Relaxed structures: Pb3Sn2S5

Shear strain was applied to Pb3Sn2S5 between [100] and [010]. The strain is the decrease of the right angle between them, in hundredths of a radian. Indices refer to the conventional cell of the ordered crystal (C2/m). On the cubic axes of the simpler crystal in which Sn and Pb aren't told apart, [010] is of the type <100> and [100] is of the type <210>. Only the atoms relaxed in the strained cells.

Pb3Sn2S5 (C2/m), relaxed in LDA (SIESTA) (doubtful: the cells may differ in a second way, such as a distortion that only some of them made, so their differences needn't come from the stated change):
{"group": "C2/m", "cell": {"a": 13.023, "b": 5.823, "c": 9.209, "beta": 134.98}, "sites": [["Pb", "2b", 0, 0.5, 0], ["Pb", "4i", 0.1988, 0.5, 0.8006], ["S", "2a", 0, 0, 0], ["S", "4i", 0.1053, 0.5, 0.4046], ["S", "4i", 0.194, 0, 0.7893], ["Sn", "4i", 0.1006, 0, 0.3995]]}

Pb3Sn2S5 (C2/m), +1.12% shear strain between [100] and [010], relaxed in r2SCAN (VASP) (doubtful: the cells may differ in a second way, such as a distortion that only some of them made, so their differences needn't come from the stated change):
{"group": "P-1", "cell": {"a": 5.911, "b": 7.209, "c": 7.247, "alpha": 80.58, "beta": 65.93, "gamma": 66.44}, "sites": [["Pb", "1d", 0.5, 0, 0], ["Pb", "2i", 0.2994, 0.6001, 0.8011], ["S", "1a", 0, 0, 0], ["S", "2i", 0.1938, 0.4039, 0.2066], ["S", "2i", 0.3542, 0.8027, 0.4006], ["Sn", "2i", 0.0889, 0.2008, 0.6]]}

Pb3Sn2S5 (C2/m), +1.12% shear strain between [100] and [010], relaxed in PBEsol (VASP) (doubtful: the cells may differ in a second way, such as a distortion that only some of them made, so their differences needn't come from the stated change):
{"group": "P-1", "cell": {"a": 5.839, "b": 7.124, "c": 7.156, "alpha": 80.6, "beta": 65.92, "gamma": 66.45}, "sites": [["Pb", "1d", 0.5, 0, 0], ["Pb", "2i", 0.3007, 0.5977, 0.8004], ["S", "1a", 0, 0, 0], ["S", "2i", 0.1942, 0.4012, 0.2112], ["S", "2i", 0.3928, 0.8064, 0.4049], ["Sn", "2i", 0.1004, 0.1983, 0.5996]]}

Pb3Sn2S5 (C2/m), +1.12% shear strain between [100] and [010], relaxed in LDA (SIESTA) (doubtful: the cells may differ in a second way, such as a distortion that only some of them made, so their differences needn't come from the stated change):
{"group": "P-1", "cell": {"a": 5.823, "b": 7.103, "c": 7.136, "alpha": 80.59, "beta": 65.92, "gamma": 66.45}, "sites": [["Pb", "1d", 0.5, 0, 0], ["Pb", "2i", 0.3011, 0.597, 0.8006], ["S", "1a", 0, 0, 0], ["S", "2i", 0.1942, 0.4014, 0.2107], ["S", "2i", 0.3938, 0.8061, 0.4046], ["Sn", "2i", 0.1003, 0.1983, 0.6005]]}

Pb3Sn2S5 (C2/m), +2.25% shear strain between [100] and [010], relaxed in r2SCAN (VASP) (doubtful: the cells may differ in a second way, such as a distortion that only some of them made, so their differences needn't come from the stated change):
{"group": "P-1", "cell": {"a": 5.912, "b": 7.179, "c": 7.247, "alpha": 80.79, "beta": 65.93, "gamma": 66.98}, "sites": [["Pb", "1d", 0.5, 0, 0], ["Pb", "2i", 0.2992, 0.6, 0.8014], ["S", "1a", 0, 0, 0], ["S", "2i", 0.1952, 0.4033, 0.2058], ["S", "2i", 0.3538, 0.8041, 0.4014], ["Sn", "2i", 0.0887, 0.2009, 0.5995]]}

Pb3Sn2S5 (C2/m), +2.25% shear strain between [100] and [010], relaxed in PBEsol (VASP) (doubtful: the cells may differ in a second way, such as a distortion that only some of them made, so their differences needn't come from the stated change):
{"group": "P-1", "cell": {"a": 5.84, "b": 7.094, "c": 7.156, "alpha": 80.8, "beta": 65.92, "gamma": 66.99}, "sites": [["Pb", "1d", 0.5, 0, 0], ["Pb", "2i", 0.3006, 0.5977, 0.8004], ["S", "1a", 0, 0, 0], ["S", "2i", 0.1946, 0.4012, 0.2111], ["S", "2i", 0.3911, 0.8065, 0.4049], ["Sn", "2i", 0.0997, 0.1984, 0.5996]]}

Pb3Sn2S5 (C2/m), +2.25% shear strain between [100] and [010], relaxed in LDA (SIESTA) (doubtful: the cells may differ in a second way, such as a distortion that only some of them made, so their differences needn't come from the stated change):
{"group": "P-1", "cell": {"a": 5.823, "b": 7.073, "c": 7.136, "alpha": 80.8, "beta": 65.92, "gamma": 66.99}, "sites": [["Pb", "1d", 0.5, 0, 0], ["Pb", "2i", 0.3009, 0.597, 0.8006], ["S", "1a", 0, 0, 0], ["S", "2i", 0.1945, 0.4013, 0.2107], ["S", "2i", 0.3929, 0.8062, 0.4047], ["Sn", "2i", 0.1001, 0.1983, 0.6005]]}

Pb3Sn2S5 (C2/m), +3.38% shear strain between [100] and [010], relaxed in r2SCAN (VASP) (doubtful: the cells may differ in a second way, such as a distortion that only some of them made, so their differences needn't come from the stated change):
{"group": "P-1", "cell": {"a": 5.912, "b": 7.148, "c": 7.247, "alpha": 80.99, "beta": 65.93, "gamma": 67.52}, "sites": [["Pb", "1d", 0.5, 0, 0], ["Pb", "2i", 0.2988, 0.5999, 0.8016], ["S", "1a", 0, 0, 0], ["S", "2i", 0.1969, 0.4025, 0.2052], ["S", "2i", 0.353, 0.8056, 0.4023], ["Sn", "2i", 0.0888, 0.201, 0.599]]}

Pb3Sn2S5 (C2/m), +3.38% shear strain between [100] and [010], relaxed in PBEsol (VASP) (doubtful: the cells may differ in a second way, such as a distortion that only some of them made, so their differences needn't come from the stated change):
{"group": "P-1", "cell": {"a": 5.84, "b": 7.064, "c": 7.157, "alpha": 81.01, "beta": 65.92, "gamma": 67.53}, "sites": [["Pb", "1d", 0.5, 0, 0], ["Pb", "2i", 0.3002, 0.5977, 0.8006], ["S", "1a", 0, 0, 0], ["S", "2i", 0.196, 0.401, 0.2101], ["S", "2i", 0.3795, 0.8072, 0.4051], ["Sn", "2i", 0.0949, 0.1989, 0.5996]]}

Pb3Sn2S5 (C2/m), +3.38% shear strain between [100] and [010], relaxed in LDA (SIESTA) (doubtful: the cells may differ in a second way, such as a distortion that only some of them made, so their differences needn't come from the stated change):
{"group": "P-1", "cell": {"a": 5.824, "b": 7.043, "c": 7.136, "alpha": 81.01, "beta": 65.92, "gamma": 67.53}, "sites": [["Pb", "1d", 0.5, 0, 0], ["Pb", "2i", 0.3008, 0.5969, 0.8006], ["S", "1a", 0, 0, 0], ["S", "2i", 0.1947, 0.4013, 0.2106], ["S", "2i", 0.3921, 0.8063, 0.4047], ["Sn", "2i", 0.0998, 0.1984, 0.6006]]}
